TiGa2AlP4 (Pm)

This crystal was modelled from InGa2AlSb4 (Pm; itself made from AlSb by substitution) by replacing Sb by P, then replacing In by Ti.

Structure relaxed by PBE in the program VASP. Also run on that structure: LDA (GPAW). Relaxed separately: the machine-learned potential PET-OMat-S.

Computing times, on virtual CPUs of a shared server
Method | k-points | One run
PBE (VASP) | 5×9×5 | not given
LDA (GPAW) | 5×9×5 | 3.7 min on 4 CPUs
r2SCAN (VASP) | 5×9×5 | not given
PET-OMat-S | n/a | under 1 s on 1 CPU
One run is the wall time to compute the 8-atom cell from scratch, at fixed geometry with those k-points, plus any analysis of its bands, orbitals and charges, which differs between methods.

The formation energy's elemental references include orthorhombic P. Bulk TiGa2AlP4 was computed with parallel spins. At its relaxed geometry under PBE, one antiparallel start ends within 15 meV per magnetic atom, so the true order is left open.

Property | Method and value
Formation energy (eV/atom) | PBE gives −0.424, PET-OMat-S gives −0.422
Spin moment per atom (μB) | PBE gives 0.07, LDA gives 0.00
Volume per atom (Å³) | PBE gives 21.35, PET-OMat-S gives 21.38
Bulk modulus (GPa) | PET-OMat-S gives 73

It has no band gap in PBE, and the states at the Fermi level are mainly Ti d.

At 0 K, PET-OMat-S finds no imaginary vibration in a supercell of 64 atoms.

{"space_group": "Pm (No. 6)", "abc_angstrom": [6.437, 3.875, 6.848], "angles": [90, 90.11, 90], "sites": [["Al", "1b", 0.9999, 0.5, 0.1684], ["Ga", "1a", 0.0009, 0, 0.6642], ["Ga", "1a", 0.4984, 0, 0.3315], ["Ti", "1b", 0.5002, 0.5, 0.8348], ["P", "1b", 0.122, 0.5, 0.8374], ["P", "1a", 0.6258, 0, 0.6625], ["P", "1a", 0.1249, 0, 0.3329], ["P", "1b", 0.6275, 0.5, 0.1683]]}